Relaxed structures: TaNbC2

In TaNbC2, a fraction x of the C atoms was replaced by P. Every composition used one cell of 12 atoms with 6 of these sites, and the atoms and the lattice relaxed.

TaNbP2 (P-6m2), relaxed in PBE (VASP):
{"group": "P-6m2", "cell": {"a": 4.244, "c": 4.972}, "sites": [["Nb", "1c", "1/3", "2/3", 0], ["P", "1d", "1/3", "2/3", 0.5], ["P", "1e", "2/3", "1/3", 0], ["Ta", "1f", "2/3", "1/3", 0.5]]}
